Relaxed structures: ZnGa2S4

The outermost plane of S on both faces of a (101) film of ZnGa2S4 was replaced by O or Te. The film has 14 atoms in its cell. They relaxed, at the in-plane lattice that an earlier step gave it.

A (101) film of ZnGa2S4, about 9 Å thick (on the ordered crystal's own axes), relaxed in PBEsol (VASP) (doubtful):
14
Lattice="6.4713 0 0 -2.0758 4.7495 0 0 0 21.243" pbc="T T F"
S 3.352 3.062 6.431
S 0.138 1.398 7.584
Ga 1.541 3.168 7.569
Zn 4.424 2.033 8.137
S 3.318 0.109 8.992
Ga 1.106 0.485 9.467
S 4.373 3.379 10.084
S 1.265 2.021 11.159
Ga -0.863 2.452 11.776
S 4.381 0.574 12.251
Zn 2.219 1.069 13.106
S -0.876 3.783 13.659
Ga 3.343 3.956 13.674
S 2.191 2.555 14.812

A (101) film of ZnGa2S4, about 9 Å thick (on the ordered crystal's own axes), with O for the outermost S, relaxed in PBEsol (VASP):
14
Lattice="6.4713 0 0 -2.0758 4.7495 0 0 0 21.4649" pbc="T T F"
O 3.173 2.965 7.168
S 0.078 1.396 7.668
Ga 1.56 3.096 7.81
Zn 4.394 2.048 8.268
S 3.261 0.118 9.086
Ga 1.05 0.469 9.562
S 4.358 3.377 10.244
S 1.277 2.03 11.221
Ga -0.814 2.483 11.903
S 4.413 0.622 12.379
Zn 2.228 1.101 13.197
Ga 3.383 3.893 13.655
S -0.833 3.826 13.797
O 2.383 2.62 14.297

A (101) film of ZnGa2S4, about 9 Å thick (on the ordered crystal's own axes), with Te for the outermost S, relaxed in PBEsol (VASP):
14
Lattice="6.4713 0 0 -2.0758 4.7495 0 0 0 21.4649" pbc="T T F"
Te 3.429 3.029 6.083
Ga 1.489 3.233 7.591
S 0.162 1.4 7.726
Zn 4.44 2.025 8.239
S 3.349 0.106 9.118
Ga 1.14 0.504 9.6
S 4.371 3.393 10.162
S 1.256 2.031 11.303
Ga -0.9 2.441 11.865
S 4.363 0.549 12.347
Zn 2.213 1.052 13.226
S -0.894 3.767 13.739
Ga 3.331 4.038 13.874
Te 2.163 2.476 15.382

A (101) film of ZnGa2S4, about 9 Å thick (on the ordered crystal's own axes), with Te for the outermost S, relaxed in SCAN (GPAW):
14
Lattice="6.4713 0 0 -2.0758 4.7495 0 0 0 21.4649" pbc="T T F"
Te 3.428 2.981 6.011
Ga 1.503 3.243 7.513
S 0.16 1.419 7.726
Zn 4.433 2.046 8.196
S 3.358 0.115 9.062
Ga 1.153 0.513 9.595
S 4.38 3.389 10.139
S 1.253 2.023 11.326
Ga -0.916 2.437 11.87
S 4.35 0.549 12.403
Zn 2.203 1.071 13.269
S -0.906 3.781 13.739
Ga 3.314 4.034 13.952
Te 2.199 2.444 15.454
